Relaxed structures: KSbSe2

In KSbSe2, every K atom was replaced by Na or Cs. Each began in the structure of KSbSe2, and the atoms and the lattice relaxed within its symmetry.

NaSbSe2 (P2/c), relaxed in PBE (VASP):
{"group": "P2/c", "cell": {"a": 6.115, "b": 6.095, "c": 13.279, "beta": 114.68}, "sites": [["Na", "4g", 0.132, 0.251, 0.6242], ["Sb", "4g", 0.4068, 0.2192, 0.377], ["Se", "4g", 0.1765, 0.2467, 0.1347], ["Se", "4g", 0.3701, 0.2097, 0.8803]]}
